Relaxed structures: Zr3PtNi2Zn3

Films of Zr3PtNi2Zn3 with (10-10) faces were cut to different thicknesses. Each has the bulk's composition, and bare surfaces. Indices refer to the conventional cell of the ordered crystal (P-62m). The in-plane lattice was held at the bulk's, and all atoms relaxed.

Zr3PtNi2Zn3 (P-62m), relaxed in r2SCAN:
{"group": "P-62m", "cell": {"a": 6.956, "c": 3.461}, "sites": [["Ni", "2d", "1/3", "2/3", 0.5], ["Pt", "1a", 0, 0, 0], ["Zn", "3g", 0, 0.7262, 0.5], ["Zr", "3f", 0, 0.4045, 0]]}

Zr3PtNi2Zn3 (P-62m), relaxed in r2SCAN+rVV10:
{"group": "P-62m", "cell": {"a": 6.936, "c": 3.444}, "sites": [["Ni", "2d", "1/3", "2/3", 0.5], ["Pt", "1a", 0, 0, 0], ["Zn", "3g", 0, 0.7261, 0.5], ["Zr", "3f", 0, 0.4045, 0]]}

The (10-10) surface of Zr3PtNi2Zn3 (P-62m), 6.0 Å film, relaxed in r2SCAN:
9
Lattice="3.4586 0 0 0 6.9571 0 0 0 17.8474" pbc="T T F"
Zr 0 1.946 6.663
Ni 1.729 0.052 7.024
Zn 1.729 4.514 7.196
Zn 1.729 1.582 8.924
Pt 0 3.449 8.924
Zr 0 6.294 8.924
Zn 1.729 4.514 10.651
Ni 1.729 0.052 10.824
Zr 0 1.946 11.185

The (10-10) surface of Zr3PtNi2Zn3 (P-62m), 6.0 Å film, relaxed in PBEsol:
9
Lattice="3.4231 0 0 0 6.9198 0 0 0 17.8474" pbc="T T F"
Zr 0 1.93 6.676
Ni 1.712 0.047 7.031
Zn 1.712 4.489 7.194
Zn 1.712 1.579 8.924
Pt 0 3.444 8.924
Zr 0 6.264 8.924
Zn 1.712 4.489 10.654
Ni 1.712 0.047 10.816
Zr 0 1.93 11.172

The (10-10) surface of Zr3PtNi2Zn3 (P-62m), 6.0 Å film, relaxed in r2SCAN+rVV10:
9
Lattice="3.4445 0 0 0 6.9362 0 0 0 17.8474" pbc="T T F"
Zr 0 1.944 6.661
Ni 1.722 0.049 7.025
Zn 1.722 4.498 7.195
Zn 1.722 1.578 8.924
Pt 0 3.441 8.924
Zr 0 6.275 8.924
Zn 1.722 4.498 10.652
Ni 1.722 0.049 10.822
Zr 0 1.944 11.186

The (10-10) surface of Zr3PtNi2Zn3 (P-62m), 12.0 Å film, relaxed in r2SCAN:
18
Lattice="3.4586 0 0 0 6.9571 0 0 0 23.8397" pbc="T T F"
Zr 0 1.947 6.677
Ni 1.729 0.075 7.02
Zn 1.729 4.55 7.16
Pt 0 3.471 8.857
Zr 0 6.306 8.907
Zn 1.729 1.584 9.025
Zn 1.729 4.402 10.534
Ni 1.729 6.926 10.932
Zr 0 2.046 11.378
Zr 0 5.525 12.461
Ni 1.729 3.447 12.908
Zn 1.729 0.924 13.306
Zn 1.729 5.062 14.815
Zr 0 2.828 14.933
Pt 0 6.949 14.983
Zn 1.729 1.072 16.679
Ni 1.729 3.554 16.819
Zr 0 5.425 17.162

The (10-10) surface of Zr3PtNi2Zn3 (P-62m), 12.0 Å film, relaxed in PBEsol:
18
Lattice="3.4231 0 0 0 6.9198 0 0 0 23.8397" pbc="T T F"
Zr 0 1.927 6.711
Ni 1.712 0.062 7.042
Zn 1.712 4.518 7.166
Pt 0 3.457 8.874
Zr 0 6.27 8.924
Zn 1.712 1.57 9.035
Zn 1.712 4.392 10.547
Ni 1.712 6.896 10.939
Zr 0 2.047 11.371
Zr 0 5.507 12.469
Ni 1.712 3.437 12.901
Zn 1.712 0.932 13.293
Zn 1.712 5.03 14.805
Zr 0 2.81 14.916
Pt 0 6.916 14.966
Zn 1.712 1.058 16.673
Ni 1.712 3.522 16.798
Zr 0 5.387 17.129

The (10-10) surface of Zr3PtNi2Zn3 (P-62m), 12.0 Å film, relaxed in r2SCAN+rVV10:
18
Lattice="3.4445 0 0 0 6.9362 0 0 0 23.8397" pbc="T T F"
Zr 0 1.943 6.683
Ni 1.722 0.071 7.029
Zn 1.722 4.534 7.165
Pt 0 3.461 8.865
Zr 0 6.287 8.917
Zn 1.722 1.579 9.029
Zn 1.722 4.39 10.539
Ni 1.722 6.907 10.934
Zr 0 2.042 11.378
Zr 0 5.51 12.462
Ni 1.722 3.439 12.906
Zn 1.722 0.922 13.301
Zn 1.722 5.047 14.81
Zr 0 2.818 14.923
Pt 0 6.929 14.974
Zn 1.722 1.065 16.675
Ni 1.722 3.539 16.811
Zr 0 5.411 17.157

The (10-10) surface of Zr3PtNi2Zn3 (P-62m), 18.0 Å film, relaxed in r2SCAN:
27
Lattice="3.4586 0 0 0 6.9571 0 0 0 29.832" pbc="T T F"
Zr 0 1.944 6.664
Ni 1.729 0.08 7.006
Zn 1.729 4.562 7.146
Pt 0 3.484 8.841
Zr 0 6.318 8.896
Zn 1.729 1.596 9.009
Zn 1.729 4.419 10.527
Ni 1.729 6.941 10.916
Zr 0 2.06 11.359
Zr 0 5.532 12.479
Ni 1.729 3.454 12.911
Zn 1.729 0.928 13.274
Zr 0 2.799 14.916
Zn 1.729 5.032 14.916
Pt 0 6.932 14.916
Zn 1.729 0.928 16.558
Ni 1.729 3.454 16.921
Zr 0 5.532 17.353
Zr 0 2.06 18.473
Ni 1.729 6.941 18.916
Zn 1.729 4.419 19.305
Zn 1.729 1.596 20.823
Zr 0 6.318 20.936
Pt 0 3.484 20.991
Zn 1.729 4.562 22.686
Ni 1.729 0.08 22.826
Zr 0 1.944 23.168

The (10-10) surface of Zr3PtNi2Zn3 (P-62m), 18.0 Å film, relaxed in PBEsol:
27
Lattice="3.4231 0 0 0 6.9198 0 0 0 29.832" pbc="T T F"
Zr 0 1.922 6.71
Ni 1.712 0.066 7.044
Zn 1.712 4.528 7.168
Pt 0 3.466 8.871
Zr 0 6.279 8.928
Zn 1.712 1.579 9.034
Zn 1.712 4.404 10.554
Ni 1.712 6.908 10.939
Zr 0 2.06 11.366
Zr 0 5.508 12.497
Ni 1.712 3.442 12.921
Zn 1.712 0.933 13.273
Zr 0 2.784 14.916
Zn 1.712 5.003 14.916
Pt 0 6.902 14.916
Zn 1.712 0.933 16.559
Ni 1.712 3.442 16.911
Zr 0 5.508 17.335
Zr 0 2.06 18.466
Ni 1.712 6.908 18.893
Zn 1.712 4.404 19.278
Zn 1.712 1.579 20.798
Zr 0 6.279 20.904
Pt 0 3.466 20.961
Zn 1.712 4.528 22.664
Ni 1.712 0.066 22.788
Zr 0 1.922 23.122

The (10-10) surface of Zr3PtNi2Zn3 (P-62m), 18.0 Å film, relaxed in r2SCAN+rVV10:
27
Lattice="3.4445 0 0 0 6.9362 0 0 0 29.832" pbc="T T F"
Zr 0 1.942 6.677
Ni 1.722 0.076 7.023
Zn 1.722 4.545 7.158
Pt 0 3.474 8.857
Zr 0 6.298 8.914
Zn 1.722 1.59 9.021
Zn 1.722 4.405 10.54
Ni 1.722 6.921 10.926
Zr 0 2.055 11.367
Zr 0 5.515 12.486
Ni 1.722 3.445 12.917
Zn 1.722 0.927 13.277
Zr 0 2.791 14.916
Zn 1.722 5.017 14.916
Pt 0 6.913 14.916
Zn 1.722 0.927 16.555
Ni 1.722 3.445 16.915
Zr 0 5.515 17.346
Zr 0 2.055 18.465
Ni 1.722 6.921 18.906
Zn 1.722 4.405 19.292
Zn 1.722 1.59 20.811
Zr 0 6.298 20.918
Pt 0 3.474 20.975
Zn 1.722 4.545 22.674
Ni 1.722 0.076 22.809
Zr 0 1.942 23.155
